Relaxed structures: ZrSnSe4

In a sheet of ZrSnSe4, every Zr atom was replaced by Ti, Ge or Hf. Each began in the structure of ZrSnSe4, and the atoms and the in-plane lattice relaxed within its symmetry.

A sheet of GeSnSe4, held on the lattice of ZrSnSe4, relaxed in PBE (GPAW):
6
Lattice="3.7829 0 0 0 6.766 0 0 0 16.1955" pbc="T T F"
Se 1.891 1.221 6.556
Se 0 4.42 6.589
Sn 0 0 8.098
Ge 1.891 3.383 8.098
Se 0 2.346 9.607
Se 1.891 5.545 9.639
